Relaxed structures: ZnMn2O4

A uniaxial stress strained ZnMn2O4 along [001]. Positive strain is tensile. The atoms and the rest of the lattice relaxed, so that the only stress is the imposed one.

ZnMn2O4 (I41/amd), -2.4% uniaxial strain along [001], spin-polarized, not the ground state, relaxed in PBEsol (VASP):
{"group": "I4_1/amd", "origin": 2, "cell": {"a": 5.734, "c": 9.069}, "sites": [["Mn", "8c", 0, 0, 0], ["O", "16h", 0, 0.026, 0.7537], ["Zn", "4b", 0, 0.25, 0.375]]}

ZnMn2O4 (I41/amd), -1.2% uniaxial strain along [001], spin-polarized, not the ground state, relaxed in PBEsol (VASP):
{"group": "I4_1/amd", "origin": 2, "cell": {"a": 5.713, "c": 9.18}, "sites": [["Mn", "8c", 0, 0, 0], ["O", "16h", 0, 0.025, 0.7542], ["Zn", "4b", 0, 0.25, 0.375]]}

ZnMn2O4 (I41/amd), +1.2% uniaxial strain along [001], spin-polarized, not the ground state, relaxed in PBEsol (VASP):
{"group": "I4_1/amd", "origin": 2, "cell": {"a": 5.675, "c": 9.403}, "sites": [["Mn", "8c", 0, 0, 0], ["O", "16h", 0, 0.023, 0.7552], ["Zn", "4b", 0, 0.25, 0.375]]}

ZnMn2O4 (I41/amd), +2.4% uniaxial strain along [001], spin-polarized, not the ground state, relaxed in PBEsol (VASP):
{"group": "I4_1/amd", "origin": 2, "cell": {"a": 5.657, "c": 9.515}, "sites": [["Mn", "8c", 0, 0, 0], ["O", "16h", 0, 0.0222, 0.7554], ["Zn", "4b", 0, 0.25, 0.375]]}

ZnMn2O4 (I41/amd), +2.4% uniaxial strain along [001], other dimensions held, spin-polarized, not the ground state, relaxed in PBEsol (VASP):
{"group": "I4_1/amd", "origin": 2, "cell": {"a": 5.693, "c": 9.515}, "sites": [["Mn", "8c", 0, 0, 0], ["O", "16h", 0, 0.0239, 0.7544], ["Zn", "4b", 0, 0.25, 0.375]]}
